Computed properties of WPtPd2Si4 (Pm)

This crystal was derived from CoPtNi2Si4 (Pm; itself made from NiSi by substitution) by replacing Ni by Pd, then replacing Co by W.

Method
The geometry is from PBE (VASP, 500 eV cutoff) under symmetry constraints. Values from the machine-learned potential PET-OMat-S follow a separate relaxation.

Computing times, on virtual CPUs of a shared server
Method | k-points | One run
PBE (VASP) | 7×11×6 | 2.3 min on 2 CPUs
PET-OMat-S | n/a | under 1 s on 1 CPU
One run is the wall time to compute the 8-atom cell from scratch, at fixed geometry with those k-points, plus any analysis of its bands, orbitals and charges, which differs between methods.

The density of states is a broadened average over interpolated bands, and can be 20% or more from the value at the Fermi level itself.

Structure
{"space_group": "Pm (No. 6)", "abc_angstrom": [5.746, 3.274, 6.43], "angles": [90, 90.45, 90], "sites": [["Si", "1b", 0.825, 0.5, 0.5604], ["Si", "1a", 0.1683, 0, 0.4405], ["Si", "1b", 0.3144, 0.5, 0.9381], ["Si", "1a", 0.6828, 0, 0.0625], ["W", "1a", 0.0097, 0, 0.807], ["Pd", "1a", 0.506, 0, 0.6939], ["Pd", "1b", 0.4972, 0.5, 0.3], ["Pt", "1b", 0.9966, 0.5, 0.1976]]}

Properties
Property | Method and value
Formation energy (eV/atom) | PBE gives −0.428, PET-OMat-S gives −0.414
Volume per atom (Å³) | PBE gives 15.12, PET-OMat-S gives 15.14
Bulk modulus (GPa) | PET-OMat-S gives 159
Density of states at E_F (states/eV per atom) | PBE gives 0.42

It has no band gap in PBE. Local-orbital BLYP in the program SIESTA disagrees on the formation energy, giving −0.257 eV/atom.

Stability
At 0 K, PET-OMat-S finds no imaginary vibration in a supercell of 16 atoms.